Relaxed structures: InN

One point defect at a time was put into InN: N vacancy; In vacancy; H interstitial. The perfect cell has 36 atoms. Its lattice was held, and the atoms relaxed.

A neutral N vacancy in InN (P63mc), 36-atom cell, relaxed in r2SCAN+D3(BJ)-ATM:
{"group": "R3m", "cell": {"a": 10.619, "c": 17.123}, "sites": [["In", "3a", 0, 0, 0.2805], ["In", "3a", 0, 0, 0.6116], ["In", "3a", 0, 0, 0.9436], ["In", "9b", 0.1085, 0.217, 0.4425], ["In", "9b", 0.1107, 0.2214, 0.1107], ["In", "9b", 0.111, 0.222, 0.7774], ["In", "18c", 0.0003, 0.3334, 0.61], ["N", "3a", 0, 0, 0.07], ["N", "3a", 0, 0, 0.7373], ["N", "9b", 0.1102, 0.2203, 0.2379], ["N", "9b", 0.1105, 0.221, 0.5689], ["N", "9b", 0.1111, 0.2222, 0.9034], ["N", "18c", 0.0001, 0.332, 0.4035]]}

A neutral In vacancy in InN (P63mc), 36-atom cell, spin-polarized, relaxed in r2SCAN+D3(BJ)-ATM:
{"group": "R3m", "cell": {"a": 10.619, "c": 17.123}, "sites": [["In", "3a", 0, 0, 0.6079], ["In", "3a", 0, 0, 0.9427], ["In", "9b", 0.1056, 0.5528, 0.1099], ["In", "9b", 0.1098, 0.2196, 0.1109], ["In", "9b", 0.1108, 0.2216, 0.7761], ["In", "18c", 0.0014, 0.3315, 0.9445], ["N", "3a", 0, 0, 0.0689], ["N", "3a", 0, 0, 0.4198], ["N", "3a", 0, 0, 0.7351], ["N", "9b", 0.091, 0.5455, 0.9007], ["N", "9b", 0.1092, 0.5546, 0.2368], ["N", "9b", 0.1104, 0.2208, 0.9025], ["N", "18c", 0.0017, 0.3345, 0.7368]]}

A neutral H interstitial in InN (P63mc), 36-atom cell, relaxed in r2SCAN:
37
Lattice="0 6.1446 5.7217 -5.3214 3.0723 -5.7217 -5.3214 -3.0723 5.7217" pbc="T T T"
N -7.082 2.022 -3.567
N -3.568 2.065 -3.483
N -5.351 5.121 -3.548
N -5.332 1.011 -0.661
N -1.763 0.991 -0.683
N -8.881 1.055 -0.694
N -7.145 4.063 -0.694
N -5.158 7.055 -0.74
N -3.596 4.091 -0.649
In -7.105 2.034 0.035
In -3.55 2.026 0.015
In -5.407 4.98 0.11
N -5.328 -1.028 2.182
N -7.124 2.046 2.203
N -3.564 2.027 2.182
N -8.901 5.117 2.174
N -5.363 5.101 2.238
N -1.847 5.144 2.175
In -8.906 1.044 2.907
In -5.345 1.019 2.878
In -1.789 1.007 2.862
In -7.148 4.089 2.907
In -3.577 4.068 2.874
In -5.33 7.154 2.901
H -9.637 3.497 4.633
N -3.53 4.075 5.039
N -5.367 1.031 5.053
N -7.131 4.112 5.072
In -5.336 -1.019 5.725
In -3.576 2.029 5.725
In -7.143 2.057 5.728
In -5.32 5.105 5.736
In -1.815 5.125 5.74
In -8.807 5.235 5.832
In -5.398 1.049 8.444
In -7.102 4.108 8.596
In -3.557 4.089 8.584

A neutral H interstitial in InN (P63mc), 36-atom cell, relaxed in PBEsol:
37
Lattice="0 6.126 5.7141 -5.3053 3.063 -5.7141 -5.3053 -3.063 5.7141" pbc="T T T"
N -7.061 2.016 -3.563
N -3.559 2.061 -3.478
N -5.336 5.107 -3.546
N -5.316 1.008 -0.661
N -1.757 0.987 -0.685
N -8.856 1.055 -0.696
N -7.127 4.05 -0.696
N -5.128 7.026 -0.746
N -3.588 4.08 -0.648
In -7.084 2.029 0.036
In -3.539 2.019 0.015
In -5.395 4.966 0.113
N -5.313 -1.024 2.176
N -7.104 2.04 2.199
N -3.554 2.021 2.176
N -8.875 5.102 2.169
N -5.35 5.086 2.236
N -1.844 5.129 2.172
In -8.881 1.044 2.906
In -5.331 1.016 2.874
In -1.784 1.004 2.858
In -7.13 4.077 2.906
In -3.568 4.055 2.871
In -5.314 7.133 2.899
H -9.574 3.466 4.629
N -5.354 1.03 5.043
N -3.518 4.062 5.029
N -7.112 4.101 5.066
In -5.321 -1.013 5.719
In -3.568 2.023 5.719
In -7.122 2.051 5.724
In -5.304 5.09 5.729
In -1.806 5.108 5.733
In -8.783 5.224 5.827
In -5.384 1.047 8.441
In -7.081 4.097 8.585
In -3.547 4.077 8.572

A neutral H interstitial in InN (P63mc), 36-atom cell, relaxed in r2SCAN+D3(BJ)-ATM:
37
Lattice="0 6.131 5.7075 -5.3096 3.0655 -5.7075 -5.3096 -3.0655 5.7075" pbc="T T T"
N -7.065 2.016 -3.56
N -3.561 2.061 -3.473
N -5.339 5.111 -3.539
N -5.32 1.008 -0.658
N -1.758 0.987 -0.681
N -8.861 1.054 -0.693
N -7.129 4.053 -0.693
N -5.148 7.04 -0.737
N -3.589 4.082 -0.647
In -7.088 2.03 0.035
In -3.541 2.02 0.014
In -5.396 4.969 0.111
N -5.316 -1.026 2.176
N -7.109 2.041 2.198
N -3.556 2.022 2.176
N -8.882 5.105 2.169
N -5.352 5.09 2.234
N -1.845 5.133 2.17
In -8.887 1.043 2.901
In -5.333 1.016 2.87
In -1.785 1.003 2.853
In -7.133 4.08 2.901
In -3.57 4.058 2.867
In -5.318 7.138 2.895
H -9.615 3.488 4.621
N -5.356 1.03 5.041
N -3.521 4.065 5.026
N -7.116 4.104 5.061
In -5.324 -1.016 5.711
In -3.569 2.024 5.711
In -7.128 2.053 5.714
In -5.307 5.093 5.722
In -1.805 5.11 5.723
In -8.788 5.225 5.818
In -5.388 1.048 8.423
In -7.086 4.1 8.575
In -3.548 4.081 8.561
